Relaxed structures: NbW3S6Se2

In NbW3S6Se2, one Se atom in 4 was replaced by As, Sb or Bi. All runs used one cell of 24 atoms, in which the atoms and the lattice relaxed.

NbW3S6Se2 (Imm2), relaxed in r2SCAN+D3(BJ):
{"group": "Imm2", "cell": {"a": 3.245, "b": 24.868, "c": 5.62}, "sites": [["Nb", "2b", 0, 0.5, 0.6702], ["S", "4d", 0, 0.0631, 0.3365], ["S", "4d", 0, 0.3106, 0.6679], ["S", "4d", 0, 0.4385, 0.3267], ["Se", "4d", 0, 0.1815, 0.6685], ["W", "2a", 0, 0, 0.6608], ["W", "4d", 0, 0.25, 0.3349]]}

NbW3S6Se2 (Imm2), relaxed in rVV10:
{"group": "Imm2", "cell": {"a": 3.292, "b": 25.089, "c": 5.699}, "sites": [["Nb", "2b", 0, 0.5, 0.6701], ["S", "4d", 0, 0.0635, 0.3364], ["S", "4d", 0, 0.311, 0.6677], ["S", "4d", 0, 0.4381, 0.3272], ["Se", "4d", 0, 0.1807, 0.6684], ["W", "2a", 0, 0, 0.6611], ["W", "4d", 0, 0.25, 0.3347]]}

NbW3S6Se2 (Imm2), relaxed in HSE06+D3(BJ):
{"group": "Imm2", "cell": {"a": 3.191, "b": 23.922, "c": 5.525}, "sites": [["Nb", "2a", 0, 0, 0.6714], ["S", "4d", 0, 0.0638, 0.328], ["S", "4d", 0, 0.1867, 0.6674], ["S", "4d", 0, 0.4343, 0.3358], ["Se", "4d", 0, 0.321, 0.6684], ["W", "2b", 0, 0.5, 0.6605], ["W", "4d", 0, 0.25, 0.3345]]}

As substituting for Se in NbW3S6Se2 (Imm2), 1 in 4, relaxed in r2SCAN+D3(BJ):
24
Lattice="3.2476 -0.003 -5.6285 3.2477 0.0028 5.6285 1.6244 -12.3479 2.8079" pbc="T T T"
W 3.23 -6.19 -1.884
S 3.248 -1.552 -1.897
W 4.872 -12.333 -0.916
Se 4.871 -7.879 -0.948
S 4.871 -4.694 -0.939
S 4.872 -10.77 0.911
W 1.624 -6.187 0.916
W 4.872 -6.188 0.935
S 1.623 -1.514 0.973
S 4.872 -1.514 0.973
Nb 3.243 -12.333 1.847
Nb 6.502 -12.333 1.847
S 3.244 -7.685 1.87
S 6.499 -7.686 1.87
Se 3.253 -4.484 1.859
Se 6.49 -4.483 1.859
W 3.265 -6.187 3.745
S 3.248 -1.56 3.734
S 3.258 -10.807 3.784
S 6.487 -10.807 3.784
W 4.873 -12.339 4.719
As 4.871 -7.912 4.687
S 4.872 -4.671 4.681
S 4.873 -10.76 6.529

As substituting for Se in NbW3S6Se2 (Imm2), 1 in 4, relaxed in rVV10:
24
Lattice="3.2928 -0.0023 -5.7062 3.2928 0.0019 5.7063 1.6472 -12.4852 2.8485" pbc="T T T"
W 3.27 -6.252 -1.905
S 3.293 -1.582 -1.923
Se 4.939 -7.978 -0.96
S 4.939 -4.734 -0.95
W 4.941 -12.475 -0.927
S 4.941 -10.887 0.926
W 1.646 -6.25 0.926
W 4.939 -6.252 0.95
S 1.645 -1.544 0.983
S 4.942 -1.544 0.983
Nb 3.292 -12.475 1.875
Nb 6.589 -12.476 1.875
S 3.289 -7.772 1.898
S 6.589 -7.772 1.898
Se 3.297 -4.51 1.888
Se 6.581 -4.51 1.888
S 3.302 -10.925 3.834
S 6.58 -10.925 3.834
W 3.315 -6.25 3.801
S 3.293 -1.585 3.786
S 4.939 -4.706 4.748
W 4.941 -12.482 4.781
As 4.939 -8.028 4.753
S 4.941 -10.883 6.623

As substituting for Se in NbW3S6Se2 (Imm2), 1 in 4, relaxed in HSE06+D3(BJ):
24
Lattice="3.1916 -0.0096 -5.531 3.1908 0.0098 5.5304 1.5949 -11.8581 2.7438" pbc="T T T"
W 3.176 -5.948 -1.854
S 3.193 -1.536 -1.866
W 4.788 -11.845 -0.943
Se 4.785 -7.632 -0.931
S 4.784 -4.44 -0.924
S 4.788 -10.298 0.877
W 1.59 -5.943 0.907
W 4.788 -5.943 0.919
S 1.608 -1.511 0.942
S 4.778 -1.51 0.943
Nb 3.149 -11.842 1.782
Nb 6.428 -11.843 1.78
S 6.384 -7.452 1.841
S 3.185 -7.449 1.84
Se 3.194 -4.244 1.825
Se 6.374 -4.238 1.825
S 3.221 -10.318 3.69
S 6.355 -10.318 3.69
W 3.202 -5.939 3.68
S 3.193 -1.59 3.673
W 4.788 -11.853 4.644
As 4.785 -7.659 4.61
S 4.785 -4.418 4.6
S 4.788 -10.231 6.389

Sb substituting for Se in NbW3S6Se2 (Imm2), 1 in 4, relaxed in r2SCAN+D3(BJ):
24
Lattice="3.2409 -0.0016 -5.6319 3.241 0.0012 5.632 1.6212 -12.5469 2.8131" pbc="T T T"
W 3.241 -0.016 -3.715
W 3.214 -6.222 -1.893
S 3.241 -1.591 -1.895
Nb 1.626 -0.017 -0.957
Nb 4.856 -0.017 -0.956
Se 4.862 -7.926 -0.944
S 4.862 -4.735 -0.947
S 4.862 -10.988 0.919
W 1.621 -6.224 0.913
W 4.862 -6.231 0.937
S 1.617 -1.548 0.976
S 4.865 -1.548 0.977
S 3.243 -7.729 1.865
S 6.481 -7.729 1.865
Se 3.244 -4.519 1.865
Se 6.48 -4.52 1.865
W 3.241 -0.022 1.908
W 3.269 -6.221 3.739
S 3.241 -1.588 3.738
S 3.244 -11.039 3.791
S 6.48 -11.039 3.791
Sb 4.861 -8.285 4.695
S 4.862 -4.717 4.68
S 4.862 -11.001 6.545

Sb substituting for Se in NbW3S6Se2 (Imm2), 1 in 4, relaxed in rVV10:
24
Lattice="3.2843 -0.0014 -5.7086 3.2843 0.001 5.7087 1.6428 -12.7176 2.8519" pbc="T T T"
W 3.284 -0.028 -3.766
W 3.252 -6.293 -1.914
S 3.284 -1.627 -1.92
Se 4.927 -8.041 -0.955
S 4.927 -4.783 -0.96
Nb 1.648 -0.029 -0.97
Nb 4.92 -0.029 -0.969
S 4.927 -11.145 0.933
W 1.643 -6.296 0.92
W 4.927 -6.305 0.947
S 1.639 -1.583 0.987
S 4.929 -1.584 0.988
S 3.287 -7.824 1.891
S 6.567 -7.824 1.891
Se 3.286 -4.553 1.894
Se 6.568 -4.554 1.894
W 3.284 -0.032 1.934
S 3.284 -11.197 3.839
S 6.57 -11.197 3.839
W 3.317 -6.292 3.794
S 3.284 -1.622 3.79
S 4.927 -4.757 4.745
Sb 4.927 -8.423 4.758
S 4.927 -11.161 6.64

Sb substituting for Se in NbW3S6Se2 (Imm2), 1 in 4, relaxed in HSE06+D3(BJ):
24
Lattice="3.1682 0.0084 -5.5374 3.1678 -0.0092 5.5372 1.5855 -12.0815 2.7882" pbc="T T T"
W 3.125 -5.987 -1.874
S 3.169 -1.589 -1.855
Se 4.753 -7.697 -0.929
S 4.752 -4.503 -0.929
Nb 1.603 -0.002 -0.932
Nb 4.734 -0.003 -0.93
W 4.754 -12.073 -0.846
S 4.754 -10.491 0.943
W 1.584 -6.007 0.903
W 4.753 -6.014 0.936
S 1.574 -1.54 0.958
S 4.762 -1.543 0.959
S 3.173 -7.531 1.835
S 6.332 -7.532 1.835
Se 3.168 -4.29 1.844
Se 6.337 -4.291 1.844
W 3.169 -0.018 1.875
W 3.211 -5.995 3.663
S 3.167 -1.582 3.684
S 3.171 -10.56 3.753
S 6.337 -10.56 3.753
Sb 4.752 -8.096 4.635
S 4.752 -4.476 4.609
S 4.754 -10.535 6.47

Bi substituting for Se in NbW3S6Se2 (Imm2), 1 in 4, relaxed in r2SCAN+D3(BJ):
24
Lattice="3.2318 -0.0021 -5.6205 3.2316 0.0015 5.6204 1.617 -12.6862 2.8063" pbc="T T T"
W 3.232 -0.037 -3.701
W 3.194 -6.257 -1.884
S 3.232 -1.62 -1.889
S 4.848 -4.766 -0.956
Nb 1.63 -0.038 -0.953
Nb 4.833 -0.039 -0.952
Se 4.848 -7.971 -0.936
S 4.849 -11.135 0.917
W 1.616 -6.259 0.895
W 4.848 -6.264 0.928
S 1.611 -1.568 0.976
S 4.851 -1.569 0.977
S 3.24 -7.764 1.856
S 6.456 -7.765 1.856
Se 3.228 -4.555 1.867
Se 6.469 -4.556 1.866
W 3.231 -0.038 1.9
W 3.271 -6.255 3.737
S 3.231 -1.602 3.73
S 3.225 -11.193 3.779
S 6.472 -11.194 3.779
Bi 4.848 -8.53 4.681
S 4.848 -4.735 4.668
S 4.849 -11.16 6.54

Bi substituting for Se in NbW3S6Se2 (Imm2), 1 in 4, relaxed in rVV10:
24
Lattice="3.2778 -0.0045 -5.6969 3.2777 0.0041 5.6968 1.6397 -12.8398 2.8389" pbc="T T T"
W 3.278 -0.05 -3.753
W 3.239 -6.321 -1.906
S 3.277 -1.654 -1.914
S 4.918 -4.807 -0.97
Nb 4.902 -0.05 -0.967
Nb 1.652 -0.049 -0.968
Se 4.917 -8.081 -0.947
S 4.917 -11.275 0.922
W 1.64 -6.322 0.902
W 4.917 -6.331 0.937
S 1.635 -1.602 0.986
S 4.92 -1.603 0.986
S 3.286 -7.851 1.882
S 6.548 -7.852 1.882
Se 3.273 -4.582 1.891
Se 6.562 -4.583 1.891
W 3.277 -0.049 1.925
S 3.27 -11.333 3.819
S 6.564 -11.333 3.819
W 3.318 -6.317 3.791
S 3.277 -1.635 3.782
Bi 4.917 -8.651 4.741
S 4.918 -4.769 4.73
S 4.917 -11.3 6.625
